Relaxed structures: LaTeO

In LaTeO, a fraction x of the La atoms was replaced by Y. Every composition used one cell of 12 atoms with 4 of these sites, and the atoms and the lattice relaxed.

La3YTe4O4 (C2), relaxed in PBEsol (VASP):
{"group": "C2", "cell": {"a": 6.217, "b": 13.809, "c": 6.21, "beta": 90.2}, "sites": [["La", "2a", 0, 0.3222, 0], ["La", "2b", 0, 0.1725, 0.5], ["La", "2b", 0, 0.8237, 0.5], ["O", "4c", 0.2341, 0.7477, 0.7566], ["O", "4c", 0.2486, 0.2471, 0.756], ["Te", "4c", 0.155, 0.5022, 0.3346], ["Te", "4c", 0.1643, 0.0032, 0.1553], ["Y", "2a", 0, 0.6813, 0]]}

LaYTe2O2 (Aea2), relaxed in PBEsol (VASP):
{"group": "Aea2", "cell": {"a": 6.154, "b": 6.164, "c": 13.607}, "sites": [["La", "4a", 0, 0, 0.3214], ["O", "8b", 0.249, 0.2602, 0.2447], ["Te", "8b", 0.1619, 0.1605, 0.0061], ["Y", "4a", 0, 0, 0.6771]]}

LaY3Te4O4 (C2), relaxed in PBEsol (VASP):
{"group": "C2", "cell": {"a": 6.115, "b": 13.402, "c": 6.108, "beta": 90.19}, "sites": [["La", "2a", 0, 0.6762, 0], ["O", "4c", 0.2338, 0.253, 0.2555], ["O", "4c", 0.2467, 0.7525, 0.2563], ["Te", "4c", 0.158, 0.9957, 0.8336], ["Te", "4c", 0.1657, 0.4974, 0.658], ["Y", "2a", 0, 0.3213, 0], ["Y", "2b", 0, 0.1851, 0.5], ["Y", "2b", 0, 0.8203, 0.5]]}

YTeO (Cmce), relaxed in PBEsol (VASP):
{"group": "Cmce", "cell": {"a": 13.185, "b": 6.074, "c": 6.04}, "sites": [["O", "8e", 0.25, 0.2397, 0.25], ["Te", "8f", 0, 0.1614, 0.834], ["Y", "8d", 0.1813, 0, 0.5]]}
